Relaxed structures: GeCu2O4

In GeCu2O4, one Cu atom in 8 was replaced by Mn or Co. All runs used one cell of 28 atoms, in which the atoms and the lattice relaxed.

GeCu2O4 (I41/amd), spin-polarized, not the ground state, relaxed in r2SCAN+rVV10:
{"group": "I4_1/amd", "origin": 2, "cell": {"a": 5.567, "c": 9.524}, "sites": [["Cu", "8d", 0, 0, 0.5], ["Ge", "4a", 0, 0.25, 0.875], ["O", "16h", 0, 0.0083, 0.2333]]}

Mn substituting for Cu in GeCu2O4 (I41/amd), 1 in 8, spin-polarized, not the ground state, relaxed in r2SCAN:
28
Lattice="-2.7964 2.7298 4.7442 2.8052 -2.8799 4.8313 5.6015 5.6096 -0.0777" pbc="T T T"
Mn 2.802 1.384 1.179
O 1.466 2.743 1.381
O 4.132 2.735 1.357
Ge -0.013 2.739 2.407
O 0.007 1.291 3.409
O 5.595 4.191 3.364
Cu 4.204 5.553 3.512
Cu 1.393 -0.072 3.621
Cu 4.204 -0.056 3.594
O 2.794 1.317 3.64
O 2.801 4.206 3.692
O 2.814 6.916 3.66
O 2.806 -1.401 3.816
Ge 2.82 2.758 4.695
Ge 2.788 -2.852 4.822
O 4.232 2.707 5.75
O -1.325 2.762 5.745
O 1.341 2.754 5.721
O 6.962 2.724 5.781
Cu 5.607 4.113 5.928
Cu 0.007 1.298 5.976
Cu 5.606 1.32 5.957
O 4.252 5.503 6.075
O 1.38 -0.09 6.183
Ge 2.825 5.469 7.111
O 2.806 4.018 8.117
O 2.819 1.3 8.293
Cu 4.219 2.689 8.312

Mn substituting for Cu in GeCu2O4 (I41/amd), 1 in 8, spin-polarized, not the ground state, relaxed in PBEsol (doubtful: it relaxed to a cell whose proportions differ from the given one's by over 8%):
28
Lattice="-2.7911 2.7262 4.7731 2.7998 -2.8681 4.8561 5.5919 5.5952 -0.0736" pbc="T T T"
Mn 2.797 1.381 1.186
O 1.471 2.734 1.389
O 4.118 2.727 1.366
Ge -0.017 2.734 2.422
O 0.005 1.285 3.444
O 5.587 4.188 3.4
Cu 4.197 5.542 3.536
Cu 1.392 -0.066 3.639
Cu 4.197 -0.053 3.614
O 2.791 1.31 3.656
O 2.798 4.203 3.702
O 2.808 6.896 3.673
O 2.8 -1.389 3.821
Ge 2.819 2.755 4.724
Ge 2.779 -2.841 4.846
O 4.232 2.702 5.799
O 6.943 2.717 5.829
O -1.316 2.761 5.78
O 1.332 2.755 5.757
Cu 0.007 1.308 6.013
Cu 5.595 1.312 5.989
Cu 5.597 4.108 5.964
O 4.252 5.498 6.1
O 1.37 -0.082 6.203
Ge 2.824 5.461 7.156
O 2.802 4.009 8.181
O 2.812 1.31 8.346
Cu 4.211 2.686 8.363

Mn substituting for Cu in GeCu2O4 (I41/amd), 1 in 8, spin-polarized, not the ground state, relaxed in r2SCAN+rVV10:
28
Lattice="-2.797 2.7348 4.6581 2.8045 -2.8762 4.7377 5.6016 5.611 -0.0718" pbc="T T T"
Mn 2.802 1.385 1.158
O 1.462 2.746 1.334
O 4.135 2.738 1.314
Ge -0.012 2.741 2.363
O 5.594 4.192 3.324
O 0.007 1.298 3.371
Cu 4.204 -0.053 3.526
Cu 4.204 5.558 3.451
Cu 1.393 -0.068 3.557
O 2.794 1.324 3.556
O 2.8 4.207 3.602
O 2.814 6.924 3.577
O 2.806 -1.403 3.715
Ge 2.819 2.764 4.61
Ge 2.788 -2.848 4.727
O 1.345 2.759 5.639
O 4.227 2.714 5.668
O 6.965 2.732 5.695
O -1.329 2.767 5.659
Cu 5.606 1.326 5.843
Cu 5.606 4.12 5.819
Cu 0.005 1.303 5.868
O 4.247 5.508 5.944
O 1.384 -0.085 6.042
Ge 2.823 5.477 6.984
O 2.805 4.032 7.996
O 2.817 1.305 8.155
Cu 4.218 2.697 8.154

Co substituting for Cu in GeCu2O4 (I41/amd), 1 in 8, spin-polarized, not the ground state, relaxed in r2SCAN:
28
Lattice="-2.8056 2.7751 4.702 2.8069 -2.8179 4.7243 5.6169 5.5973 -0.0212" pbc="T T T"
Co 2.808 1.395 1.173
O 1.409 2.838 1.348
O 4.191 2.821 1.314
Ge -0.011 2.807 2.396
O 0 1.334 3.384
O 5.62 4.234 3.381
Cu 1.403 -0.022 3.514
Cu 4.211 -0.014 3.535
O 2.812 1.345 3.54
Cu 1.408 5.586 3.534
Cu 4.214 5.581 3.513
O 2.807 6.928 3.646
O 2.806 -1.359 3.723
O 2.81 4.23 3.664
Ge 2.822 2.758 4.652
Ge 8.412 2.774 4.706
O -1.381 2.744 5.735
O 1.401 2.726 5.7
O 4.262 2.763 5.68
O 6.959 2.777 5.718
Cu 0.007 1.368 5.883
Cu 5.611 1.379 5.89
Cu 5.617 4.172 5.876
O 4.275 5.567 6.033
O 1.355 -0.017 6.093
Ge 2.822 5.57 7.046
O 2.811 4.105 8.05
O 2.805 1.401 8.233

Co substituting for Cu in GeCu2O4 (I41/amd), 1 in 8, spin-polarized, not the ground state, relaxed in PBEsol (doubtful: it relaxed to a cell whose proportions differ from the given one's by over 8%):
28
Lattice="-2.8076 2.7526 4.6532 2.8121 -2.8494 4.7093 5.6187 5.601 -0.0513" pbc="T T T"
Cu 2.801 4.181 1.133
Co 2.81 1.388 1.158
O 1.419 2.806 1.322
O 4.173 2.777 1.278
Ge -0.015 2.784 2.389
O 0.001 1.31 3.391
O 2.814 1.326 3.441
O 5.619 4.214 3.352
Cu 1.402 -0.048 3.491
Cu 4.216 -0.037 3.513
O -0.001 4.203 3.528
Cu 1.41 5.577 3.479
Cu 4.216 5.565 3.459
O 2.811 4.219 3.578
O 2.812 6.915 3.566
O 2.809 -1.375 3.689
Ge 2.828 2.744 4.58
Ge 8.414 2.763 4.659
O 1.393 2.723 5.648
O 4.26 2.725 5.639
O 6.962 2.743 5.693
O -1.361 2.752 5.691
Cu 0.011 1.347 5.837
Cu 5.622 4.14 5.814
O 4.281 5.537 5.934
O 1.364 -0.046 6.04
Ge 2.829 5.517 6.969
O 2.816 4.054 7.99

Co substituting for Cu in GeCu2O4 (I41/amd), 1 in 8, spin-polarized, not the ground state, relaxed in r2SCAN+rVV10:
28
Lattice="-2.8048 2.7744 4.626 2.8069 -2.8181 4.649 5.6168 5.5976 -0.0209" pbc="T T T"
Co 2.808 1.395 1.154
O 1.406 2.839 1.305
O 4.194 2.821 1.275
Ge -0.011 2.806 2.357
O 0.001 1.336 3.345
O 5.62 4.232 3.344
Cu 1.403 -0.022 3.461
Cu 4.211 -0.014 3.479
O 2.812 1.347 3.465
Cu 1.408 5.586 3.474
Cu 4.214 5.581 3.457
O 2.807 -1.362 3.646
O 2.811 4.228 3.589
O 2.808 6.929 3.57
Ge 2.822 2.757 4.578
Ge 8.412 2.774 4.631
O 1.405 2.724 5.629
O 4.259 2.763 5.609
O 6.962 2.777 5.645
O -1.383 2.742 5.66
Cu 0.007 1.367 5.789
Cu 5.611 1.378 5.795
Cu 5.617 4.172 5.781
O 4.273 5.566 5.918
O 1.359 -0.017 5.975
Ge 2.823 5.569 6.932
O 2.811 4.108 7.937
O 2.806 1.399 8.119

Co substituting for Cu in GeCu2O4 (I41/amd), 1 in 8, spin-polarized, not the ground state, relaxed in HSE06:
28
Lattice="-2.8059 2.7808 4.7483 2.806 -2.8128 4.7637 5.6133 5.595 -0.0158" pbc="T T T"
Ge 5.602 5.589 -0.012
Co 2.806 1.395 1.185
O 4.19 2.828 1.343
O 1.409 2.844 1.378
Ge -0.012 2.808 2.415
O 0 1.335 3.397
O 5.616 4.237 3.394
Cu 1.402 -0.019 3.542
Cu 4.209 -0.011 3.567
O 2.811 1.347 3.606
Cu 1.405 5.589 3.576
Cu 4.21 5.583 3.551
O 2.807 4.236 3.722
O 2.804 6.929 3.708
O 2.805 -1.353 3.773
Ge 2.819 2.763 4.703
O 1.398 2.727 5.741
O 4.264 2.771 5.716
O -1.383 2.742 5.776
O 6.953 2.783 5.754
Cu 0.005 1.371 5.935
Cu 5.608 1.387 5.947
Cu 5.613 4.176 5.933
O 4.273 5.57 6.112
O 1.349 -0.014 6.166
Ge 2.818 5.577 7.114
O 2.808 4.111 8.109
O 2.802 1.411 8.276
